Relaxed structures: MgAu8Al2

In MgAu8Al2, one Al atom in 6 was replaced by Si, Ga or Hg. All runs used one cell of 33 atoms, in which the atoms and the lattice relaxed.

MgAu8Al2 (P-1), relaxed in r2SCAN:
{"group": "P-1", "cell": {"a": 4.068, "b": 6.619, "c": 7.594, "alpha": 71.5, "beta": 74.49, "gamma": 89.99}, "sites": [["Al", "2i", 0.2849, 0.3377, 0.4306], ["Au", "2i", 0.1078, 0.4636, 0.7839], ["Au", "2i", 0.1762, 0.9257, 0.648], ["Au", "2i", 0.3474, 0.7812, 0.3059], ["Au", "2i", 0.4606, 0.2684, 0.0778], ["Mg", "1a", 0, 0, 0]]}

MgAu8Al2 (P-1), relaxed in PBEsol:
{"group": "P-1", "cell": {"a": 4.033, "b": 6.566, "c": 7.542, "alpha": 71.86, "beta": 74.5, "gamma": 90.0}, "sites": [["Al", "2i", 0.2829, 0.3408, 0.4337], ["Au", "2i", 0.1063, 0.4614, 0.7881], ["Au", "2i", 0.1769, 0.9232, 0.6456], ["Au", "2i", 0.3494, 0.7871, 0.3007], ["Au", "2i", 0.4602, 0.2702, 0.0807], ["Mg", "1a", 0, 0, 0]]}

MgAu8Al2 (P-1), relaxed in HSE06:
{"group": "P-1", "cell": {"a": 4.063, "b": 6.62, "c": 7.61, "alpha": 71.57, "beta": 74.54, "gamma": 89.99}, "sites": [["Al", "2i", 0.2846, 0.3382, 0.4301], ["Au", "2i", 0.1072, 0.4631, 0.7865], ["Au", "2i", 0.1764, 0.9247, 0.6468], ["Au", "2i", 0.3468, 0.7825, 0.3052], ["Au", "2i", 0.4612, 0.2687, 0.0783], ["Mg", "1a", 0, 0, 0]]}

Si substituting for Al in MgAu8Al2 (P-1), 1 in 6, relaxed in r2SCAN:
33
Lattice="-2.4466 -3.8927 6.1699 4.5212 2.2205 5.9521 -7.4413 6.6831 0.7694" pbc="T T T"
Au -1.465 2.282 1.81
Au -5.616 4.855 2.3
Al -4.116 2.576 2.434
Au 0.071 0.171 2.777
Au -3.19 0.383 3.605
Au -2.84 4.52 3.73
Al 1.339 2.048 4.093
Au -1.551 -1.806 4.608
Au -1.359 2.364 4.714
Al -6.484 4.696 4.782
Au -4.539 6.485 5.072
Au -4.314 2.558 5.155
Au 0.177 0.169 5.689
Au -0.035 4.58 5.822
Mg -2.602 0.385 6.344
Au -7.273 2.792 6.447
Mg -2.632 4.789 6.574
Au 1.788 2.251 6.677
Mg -3.033 8.736 6.678
Au -5.362 0.561 6.93
Au -5.308 4.687 7.101
Au -0.968 -1.727 7.501
Au -0.956 2.577 7.659
Au -3.692 2.509 8.136
Al 0.676 0.402 8.259
Au -4.052 6.727 8.45
Si -6.116 2.729 8.706
Au -2.065 0.343 9.123
Au -2.236 4.728 9.373
Au -5.91 4.878 10.023
Al -1.343 2.537 10.359
Au 0.232 0.332 10.97
Au -4.016 2.961 11.083

Si substituting for Al in MgAu8Al2 (P-1), 1 in 6, relaxed in PBEsol:
33
Lattice="-2.4047 -3.9434 6.1586 4.5397 2.1978 5.9468 -7.242 6.5109 0.6328" pbc="T T T"
Au -1.275 2.19 1.722
Au -5.49 4.594 1.988
Al -3.944 2.389 2.367
Au 0.164 0.09 2.827
Au -3.017 0.27 3.532
Au -2.958 4.488 3.643
Al 1.259 2.092 4.094
Au -1.373 -1.851 4.561
Au -1.392 2.355 4.619
Al -6.038 4.507 4.58
Au -4.247 2.417 5.082
Au -4.342 6.52 5.16
Au 0.169 0.174 5.7
Au 0.116 4.398 5.756
Au -6.982 2.553 6.196
Mg -2.513 0.279 6.281
Mg -2.526 4.521 6.443
Au 1.858 2.227 6.633
Mg -2.736 8.675 6.586
Au -5.21 0.357 6.882
Au -5.197 4.545 7.03
Au -0.763 -1.889 7.547
Au -0.882 2.415 7.589
Au -3.663 2.365 8.09
Al 0.779 0.296 8.218
Au -3.812 6.581 8.227
Si -6.145 2.626 8.616
Au -2.009 0.258 9.043
Au -2.133 4.531 9.225
Au -5.495 4.675 9.943
Al -1.185 2.403 10.3
Au 0.389 0.256 10.884
Au -3.822 2.648 11.029

Si substituting for Al in MgAu8Al2 (P-1), 1 in 6, relaxed in HSE06:
33
Lattice="-2.4538 -3.9983 6.211 4.5696 2.2043 5.9575 -7.3094 6.5537 0.6394" pbc="T T T"
Au -1.31 2.227 1.728
Au -5.516 4.677 2.094
Al -3.999 2.412 2.374
Au 0.11 0.114 2.849
Au -3.099 0.276 3.574
Au -2.843 4.461 3.62
Al 1.287 2.079 4.113
Au -1.461 -1.887 4.59
Au -1.396 2.305 4.691
Al -6.216 4.532 4.651
Au -4.313 2.455 5.078
Au -4.407 6.464 5.08
Au 0.177 0.131 5.735
Au 0.093 4.428 5.781
Mg 4.51 2.179 5.959
Mg -2.546 0.252 6.331
Au -7.093 2.566 6.272
Mg -2.555 4.528 6.466
Au 1.847 2.236 6.662
Au -5.28 0.353 6.895
Au -5.245 4.547 7.069
Au -0.815 -1.913 7.601
Au -0.892 2.404 7.66
Au -3.678 2.362 8.113
Au -3.845 6.619 8.224
Al 0.814 0.278 8.258
Si -6.14 2.561 8.655
Au -2.053 0.216 9.117
Au -2.175 4.565 9.267
Au -5.627 4.652 9.988
Al -1.275 2.404 10.34
Au 0.326 0.228 10.922
Au -3.912 2.65 11.126

Ga substituting for Al in MgAu8Al2 (P-1), 1 in 6, relaxed in r2SCAN:
33
Lattice="-2.2207 -4.0625 6.2443 5.1396 2.0318 6.2512 -7.3574 6.0908 -0.0075" pbc="T T T"
Au -5.585 4.081 1.401
Au -1.182 2.029 1.673
Al -3.908 2.051 2.11
Au 0.443 -0.005 2.897
Au -2.812 -0.002 3.35
Au -2.735 4.062 3.358
Al -5.712 4.076 4.142
Al 1.631 2.01 4.151
Au -1.089 -2.031 4.619
Au -1.073 2.036 4.597
Au -3.999 6.11 4.837
Au -3.999 2.051 4.863
Au 0.53 -0.008 5.781
Au -6.826 2.026 5.76
Au 0.533 4.074 5.804
Mg -2.213 -0.018 6.246
Mg -2.204 4.1 6.244
Mg -2.221 8.103 6.251
Au -4.945 -0.015 6.684
Au 2.392 2.024 6.702
Au -4.95 4.081 6.682
Au -0.41 2.018 7.639
Au -0.462 -2.045 7.651
Au -3.313 2.034 7.857
Au -3.396 6.085 7.938
Al 1.235 -0.031 8.347
Ga -6.048 2.042 8.31
Au -1.654 4.058 9.134
Au -1.678 0.003 9.151
Au -4.919 4.063 9.601
Al -0.514 2.032 10.384
Au -3.263 2.026 10.808
Au 1.116 -0.034 11.08

Ga substituting for Al in MgAu8Al2 (P-1), 1 in 6, relaxed in PBEsol:
33
Lattice="-2.1677 -4.0282 6.1973 5.1271 2.0123 6.2418 -7.296 6.0419 -0.0464" pbc="T T T"
Au -5.569 4.036 1.3
Au -1.187 2.017 1.669
Al -3.901 2.027 2.098
Au 0.466 -0.003 2.867
Au -2.73 0.001 3.331
Au -2.69 4.028 3.333
Al 1.71 1.996 4.104
Al -5.581 4.04 4.058
Au -1.001 2.02 4.539
Au -1.01 -2.015 4.551
Au -3.903 2.027 4.863
Au -3.889 6.051 4.872
Au 0.59 -0.003 5.728
Au -6.709 2.011 5.676
Au 0.583 4.034 5.751
Mg -2.161 -0.009 6.196
Mg -2.159 4.043 6.198
Mg -2.17 8.046 6.199
Au -4.902 -0.01 6.638
Au -4.91 4.036 6.642
Au 2.377 2.011 6.7
Au -0.452 -2.016 7.537
Au -0.415 2.002 7.54
Au -3.303 2.012 7.834
Au -3.354 6.033 7.881
Al 1.227 -0.019 8.33
Ga -6.046 2.021 8.28
Au -1.632 -0.002 9.076
Au -1.622 4.024 9.06
Au -4.842 4.028 9.53
Al -0.424 2.014 10.297
Au -3.153 2.01 10.716
Au 1.209 -0.021 11.083

Ga substituting for Al in MgAu8Al2 (P-1), 1 in 6, relaxed in HSE06:
33
Lattice="-2.1991 -4.0579 6.2463 5.1621 2.0256 6.2764 -7.3645 6.0874 -0.0331" pbc="T T T"
Au -5.605 4.059 1.347
Au -1.181 2.029 1.673
Al -3.908 2.044 2.104
Au 0.481 -0.004 2.895
Au -2.775 0.001 3.349
Au -2.721 4.057 3.352
Al 1.684 2.011 4.148
Al -5.676 4.068 4.116
Au -1.05 -2.028 4.596
Au -1.039 2.032 4.583
Au -3.972 2.045 4.875
Au -3.957 6.096 4.883
Au -6.795 2.028 5.737
Au 0.571 -0.004 5.776
Au 0.564 4.062 5.801
Mg -2.194 -0.008 6.244
Mg -2.192 4.074 6.246
Mg -2.204 8.103 6.247
Au -4.948 -0.01 6.687
Au 2.397 2.024 6.733
Au -4.956 4.067 6.69
Au -0.453 -2.026 7.616
Au -0.41 2.015 7.627
Au -3.326 2.026 7.885
Au -3.382 6.08 7.935
Ga -6.092 2.036 8.335
Al 1.255 -0.021 8.369
Au -1.652 4.05 9.141
Au -1.66 -0.002 9.158
Au -4.908 4.061 9.597
Al -0.476 2.028 10.389
Au -3.22 2.025 10.811
Au 1.175 -0.023 11.131

Hg substituting for Al in MgAu8Al2 (P-1), 1 in 6, relaxed in r2SCAN:
33
Lattice="-2.2373 -4.0728 6.292 5.168 2.0254 6.2869 -7.3986 6.0903 -0.012" pbc="T T T"
Au -5.711 4.036 1.284
Au -1.224 2.008 1.734
Al -3.961 2.08 2.125
Au 0.494 -0.017 2.906
Au -2.869 -0.009 3.35
Au -2.753 3.98 3.463
Al -5.682 4.067 4.135
Al 1.588 2.017 4.173
Au -1.083 -1.956 4.668
Au -1.092 1.98 4.661
Au -4.029 1.984 4.956
Au -3.925 6.15 4.969
Au -6.883 2.029 5.688
Au 0.576 0.009 5.805
Au 0.522 4.028 5.842
Mg -2.223 -4.039 6.31
Mg -2.248 -0.033 6.298
Mg -2.219 4.073 6.29
Au -4.983 -0.079 6.739
Au 2.422 2.049 6.72
Au -4.976 4.09 6.699
Au -0.566 -1.951 7.648
Au -0.345 1.963 7.76
Au -3.29 2.038 7.864
Au -3.426 6.108 8.002
Al 1.296 -0.112 8.375
Hg -6.176 2.059 8.41
Au -1.78 0.006 9.225
Au -1.639 4.048 9.155
Au -4.76 4.103 9.715
Al -0.562 2.012 10.48
Au -3.283 1.967 10.855
Au 1.064 -0.07 11.059

Hg substituting for Al in MgAu8Al2 (P-1), 1 in 6, relaxed in PBEsol:
33
Lattice="-2.1596 -4.0483 6.222 5.1456 2.0204 6.2774 -7.3033 6.0665 -0.0612" pbc="T T T"
Au -5.661 4.008 1.215
Au -1.216 2.02 1.689
Al -3.923 2.082 2.1
Au 0.445 -0.003 2.865
Au -2.784 0.007 3.313
Au -2.61 3.98 3.406
Al -5.561 4.062 4.048
Al 1.729 1.989 4.11
Au -0.989 -1.962 4.568
Au -0.973 1.988 4.57
Au -3.898 2.016 4.91
Au -3.797 6.084 4.978
Au -6.714 2.025 5.618
Au 0.642 0.012 5.739
Au 0.591 4.03 5.778
Mg -2.15 -4.025 6.231
Mg -2.163 -0.002 6.217
Mg -2.148 4.024 6.235
Au -4.91 4.055 6.65
Au -4.907 -0.035 6.659
Au 2.395 2.037 6.712
Au -0.519 -1.966 7.497
Au -0.364 1.995 7.604
Au -3.261 2.008 7.844
Au -3.374 6.071 7.916
Al 1.242 -0.075 8.363
Hg -6.118 2.03 8.373
Au -1.612 -0.006 9.126
Au -1.606 4.035 9.083
Au -4.703 4.093 9.614
Al -0.414 2.024 10.357
Au -3.117 1.993 10.739
Au 1.213 -0.024 11.106

Hg substituting for Al in MgAu8Al2 (P-1), 1 in 6, relaxed in HSE06:
33
Lattice="-2.2059 -4.0725 6.2847 5.1836 2.0276 6.3124 -7.3866 6.0967 -0.0403" pbc="T T T"
Au -5.71 4.022 1.264
Au -1.215 2.025 1.704
Al -3.945 2.097 2.112
Au 0.475 -0.005 2.899
Au -2.844 0.004 3.336
Au -2.654 3.989 3.437
Al -5.668 4.076 4.117
Al 1.686 2.002 4.164
Au -1.04 -1.958 4.623
Au -1.027 1.98 4.627
Au -3.987 2.021 4.937
Au -3.877 6.118 5.004
Au -6.831 2.039 5.685
Au 0.621 0.009 5.801
Au 0.561 4.041 5.833
Mg -2.196 -4.047 6.294
Mg -2.213 -0.01 6.282
Mg -2.194 4.044 6.29
Au -4.974 -0.046 6.721
Au 2.416 2.048 6.748
Au -4.972 4.074 6.712
Au -0.536 -1.972 7.59
Au -0.358 1.996 7.713
Au -3.296 2.015 7.902
Au -3.415 6.106 7.984
Al 1.272 -0.093 8.41
Hg -6.182 2.038 8.442
Au -1.671 -0.009 9.223
Au -1.652 4.051 9.168
Au -4.77 4.113 9.703
Al -0.495 2.03 10.465
Au -3.21 1.994 10.852
Au 1.155 -0.036 11.151
